Relaxed structures: Cs2KAlCl6

In Cs2KAlCl6, every K atom was replaced by Na, Rb or Ag. Each began in the structure of Cs2KAlCl6, and the atoms and the lattice relaxed within its symmetry.

Cs2KAlCl6 (Fm-3m), relaxed in r2SCAN+D3(BJ) (our DFT code):
{"group": "Fm-3m", "cell": {"a": 10.563}, "sites": [["Al", "4b", 0, 0, 0.5], ["Cl", "24e", 0, 0, 0.2794], ["Cs", "8c", 0.25, 0.25, 0.25], ["K", "4a", 0, 0, 0]]}

Cs2KAlCl6 (Fm-3m), relaxed in rev-vdW-DF2 (CP2K):
{"group": "Fm-3m", "cell": {"a": 10.612}, "sites": [["Al", "4b", 0, 0, 0.5], ["Cl", "24e", 0, 0, 0.2788], ["Cs", "8c", 0.25, 0.25, 0.25], ["K", "4a", 0, 0, 0]]}

Cs2NaAlCl6 (Fm-3m), relaxed in r2SCAN (our DFT code):
{"group": "Fm-3m", "cell": {"a": 10.292}, "sites": [["Al", "4b", 0, 0, 0.5], ["Cl", "24e", 0, 0, 0.272], ["Cs", "8c", 0.25, 0.25, 0.25], ["Na", "4a", 0, 0, 0]]}

Cs2NaAlCl6 (Fm-3m), relaxed in r2SCAN+D3(BJ) (our DFT code):
{"group": "Fm-3m", "cell": {"a": 10.208}, "sites": [["Al", "4b", 0, 0, 0.5], ["Cl", "24e", 0, 0, 0.2708], ["Cs", "8c", 0.25, 0.25, 0.25], ["Na", "4a", 0, 0, 0]]}

Cs2NaAlCl6 (Fm-3m), relaxed in rev-vdW-DF2 (CP2K):
{"group": "Fm-3m", "cell": {"a": 10.289}, "sites": [["Al", "4b", 0, 0, 0.5], ["Cl", "24e", 0, 0, 0.2709], ["Cs", "8c", 0.25, 0.25, 0.25], ["Na", "4a", 0, 0, 0]]}

Cs2RbAlCl6 (Fm-3m), relaxed in rev-vdW-DF2 (CP2K):
{"group": "Fm-3m", "cell": {"a": 10.819}, "sites": [["Al", "4b", 0, 0, 0.5], ["Cl", "24e", 0, 0, 0.2834], ["Cs", "8c", 0.25, 0.25, 0.25], ["Rb", "4a", 0, 0, 0]]}

Cs2AgAlCl6 (Fm-3m), relaxed in r2SCAN+D3(BJ) (our DFT code):
{"group": "Fm-3m", "cell": {"a": 10.164}, "sites": [["Ag", "4a", 0, 0, 0], ["Al", "4b", 0, 0, 0.5], ["Cl", "24e", 0, 0, 0.2693], ["Cs", "8c", 0.25, 0.25, 0.25]]}

Cs2AgAlCl6 (Fm-3m), relaxed in rev-vdW-DF2 (CP2K):
{"group": "Fm-3m", "cell": {"a": 10.23}, "sites": [["Ag", "4a", 0, 0, 0], ["Al", "4b", 0, 0, 0.5], ["Cl", "24e", 0, 0, 0.269], ["Cs", "8c", 0.25, 0.25, 0.25]]}

Cs2AgAlCl6 (Fm-3m), held on the lattice of Cs2KAlCl6, relaxed in r2SCAN (our DFT code):
{"group": "Fm-3m", "cell": {"a": 10.645}, "sites": [["Ag", "4a", 0, 0, 0], ["Al", "4b", 0, 0, 0.5], ["Cl", "24e", 0, 0, 0.2756], ["Cs", "8c", 0.25, 0.25, 0.25]]}

Cs2AgAlCl6 (Fm-3m), held on the lattice of Cs2KAlCl6, relaxed in PBEsol (our DFT code):
{"group": "Fm-3m", "cell": {"a": 10.553}, "sites": [["Ag", "4a", 0, 0, 0], ["Al", "4b", 0, 0, 0.5], ["Cl", "24e", 0, 0, 0.2737], ["Cs", "8c", 0.25, 0.25, 0.25]]}

Cs2AgAlCl6 (Fm-3m), held on the lattice of Cs2KAlCl6, relaxed in r2SCAN+D3(BJ) (our DFT code):
{"group": "Fm-3m", "cell": {"a": 10.563}, "sites": [["Ag", "4a", 0, 0, 0], ["Al", "4b", 0, 0, 0.5], ["Cl", "24e", 0, 0, 0.2744], ["Cs", "8c", 0.25, 0.25, 0.25]]}

Cs2AgAlCl6 (Fm-3m), held on the lattice of Cs2KAlCl6, relaxed in rev-vdW-DF2 (CP2K):
{"group": "Fm-3m", "cell": {"a": 10.612}, "sites": [["Ag", "4a", 0, 0, 0], ["Al", "4b", 0, 0, 0.5], ["Cl", "24e", 0, 0, 0.2738], ["Cs", "8c", 0.25, 0.25, 0.25]]}
